Crystal record: Ti2W3C5 (Amm2)

This crystal was modelled from Ta2W3C5 (Amm2; itself made from WC by substitution) by replacing Ta by Ti.

r2SCAN: meta-GGA DFT, gave the structure
HSE06: hybrid DFT, at the r2SCAN geometry
PBEsol: plane-wave DFT, relaxed for itself
HSEsol+SOC: hybrid DFT, at the r2SCAN geometry

Computing times, on virtual CPUs of a shared Intel Xeon server
Method | k-points | One run
r2SCAN | 11×7×7 | 3.2 min on 1 CPU
PBEsol | 11×7×7 | 2.1 min on 1 CPU
r2SCAN+D3(BJ) | 11×7×7 | 2 min on 1 CPU
HSE06 | 10×7×7 | 2.2 min on 8 CPUs
HSEsol+SOC | 10×7×7 | 7.7 min on 16 CPUs
PBEsol+DMFT (w2dynamics) | 12×8×8 | not given
One run is the wall time to compute the 10-atom cell from scratch, at fixed geometry with those k-points, plus any analysis of its bands, orbitals and charges, which differs between methods. DMFT's k-points and times are for primitive cells, which can have fewer atoms, and one run covers its bands and all the iterations of its loop.

The formation energy's elemental references include diamond-cubic C. HSE06 tends to make a metal's bands too wide and its moments too large, so a GGA is often nearer to measurement. HSEsol+SOC tends to make a metal's bands too wide and its moments too large, so a GGA is often nearer to measurement. HSEsol is HSE06's screened hybrid on PBEsol in place of PBE. The density of states is a broadened average over interpolated bands, and can be 20% or more from the value at the Fermi level itself.

The crystal is orthorhombic (Amm2). Its primitive cell in extended XYZ format, in Å:
10
Lattice="2.7953 0 0 0 7.3738 2.5585 0 -7.3738 2.5585" pbc="T T T"
C 1.398 0 1.67
C 1.398 -1.454 4.32
C 1.398 -2.984 1.671
C 1.398 2.984 1.671
C 1.398 1.454 4.32
Ti 0 -1.505 2.539
Ti 0 1.505 2.539
W 0 0 0.063
W 0 4.42 2.542
W 0 -4.42 2.542

At 0 K, r2SCAN finds no imaginary vibration in a supercell of 200 atoms.

Property | Method and value
Formation energy (eV/atom) | r2SCAN gives −0.174, PBEsol gives −0.163
Volume per atom (Å³) | r2SCAN gives 10.55, PBEsol gives 10.36
Bulk modulus (GPa) | PBEsol gives 316
Density of states at E_F (states/eV per atom) | r2SCAN gives 0.65, HSE06 gives 0.47, PBEsol gives 0.75, HSEsol+SOC gives 0.48
Shear modulus (GPa) | PBEsol gives 165
Debye temperature from elasticity (K) | PBEsol gives 581
Highest phonon at Γ (cm⁻¹) | PBEsol gives 665

It has no band gap in r2SCAN, and the states at the Fermi level are mainly W d and Ti d. It has none in HSE06 or HSEsol+SOC either. Dynamical mean-field theory (PBEsol+DMFT in w2dynamics; U = 3.7 eV and J = 0.57 eV on Ti d) describes the paramagnet at 600 K. Such results depend on U and J. The paramagnet is a Fermi liquid. It has a mass enhancement of 1.1 and no large unscreened d moment.